Relaxed structures: P2Se

In P2Se, every Se atom was replaced by S or Te. Each began in the structure of P2Se, and the atoms and the lattice relaxed within its symmetry.

P2Se (P21/m), relaxed in rev-vdW-DF2 (Quantum ESPRESSO):
{"group": "P2_1/m", "cell": {"a": 5.271, "b": 3.42, "c": 7.424, "beta": 107.65}, "sites": [["P", "2e", 0.0358, 0.75, 0.1075], ["P", "2e", 0.3817, 0.25, 0.8641], ["Se", "2e", 0.3073, 0.75, 0.6381]]}

P2S (P21/m), relaxed in rev-vdW-DF2 (Quantum ESPRESSO):
{"group": "P2_1/m", "cell": {"a": 5.264, "b": 3.282, "c": 7.225, "beta": 108.21}, "sites": [["P", "2e", 0.0394, 0.75, 0.1124], ["P", "2e", 0.3801, 0.25, 0.8573], ["S", "2e", 0.3121, 0.75, 0.6456]]}

P2S (P21/m), relaxed in BEEF-vdW (VASP):
{"group": "P2_1/m", "cell": {"a": 5.402, "b": 3.281, "c": 7.669, "beta": 106.36}, "sites": [["P", "2e", 0.0291, 0.75, 0.1038], ["P", "2e", 0.3778, 0.25, 0.8651], ["S", "2e", 0.3182, 0.75, 0.6696]]}

P2Te (P21/m), relaxed in r2SCAN+D3(BJ) (VASP):
{"group": "P2_1/m", "cell": {"a": 5.239, "b": 3.588, "c": 7.953, "beta": 106.69}, "sites": [["P", "2e", 0.0292, 0.75, 0.095], ["P", "2e", 0.3823, 0.25, 0.8775], ["Te", "2e", 0.3053, 0.75, 0.6448]]}

P2Te (P21/m), relaxed in rev-vdW-DF2 (Quantum ESPRESSO):
{"group": "P2_1/m", "cell": {"a": 5.241, "b": 3.646, "c": 7.915, "beta": 109.34}, "sites": [["P", "2e", 0.0377, 0.75, 0.099], ["P", "2e", 0.38, 0.25, 0.8764], ["Te", "2e", 0.2749, 0.75, 0.6317]]}

P2Te (P21/m), relaxed in BEEF-vdW (VASP):
{"group": "P2_1/m", "cell": {"a": 5.425, "b": 3.63, "c": 8.225, "beta": 105.09}, "sites": [["P", "2e", 0.027, 0.75, 0.0934], ["P", "2e", 0.3721, 0.25, 0.8748], ["Te", "2e", 0.2998, 0.75, 0.6498]]}

P2Te (P21/m), held on the lattice of P2Se, relaxed in r2SCAN+D3(BJ) (VASP):
{"group": "P2_1/m", "cell": {"a": 5.271, "b": 3.375, "c": 7.431, "beta": 107.69}, "sites": [["P", "2e", 0.0247, 0.75, 0.1038], ["P", "2e", 0.388, 0.25, 0.8775], ["Te", "2e", 0.3132, 0.75, 0.618]]}

P2Te (P21/m), held on the lattice of P2Se, relaxed in rev-vdW-DF2 (Quantum ESPRESSO):
{"group": "P2_1/m", "cell": {"a": 5.286, "b": 3.417, "c": 7.422, "beta": 107.89}, "sites": [["P", "2e", 0.0255, 0.75, 0.107], ["P", "2e", 0.3955, 0.25, 0.8762], ["Te", "2e", 0.2943, 0.75, 0.6018]]}

P2Te (P21/m), held on the lattice of P2Se, relaxed in BEEF-vdW (VASP):
{"group": "P2_1/m", "cell": {"a": 5.432, "b": 3.423, "c": 7.883, "beta": 106.65}, "sites": [["P", "2e", 0.0228, 0.75, 0.0994], ["P", "2e", 0.381, 0.25, 0.8782], ["Te", "2e", 0.31, 0.75, 0.6327]]}
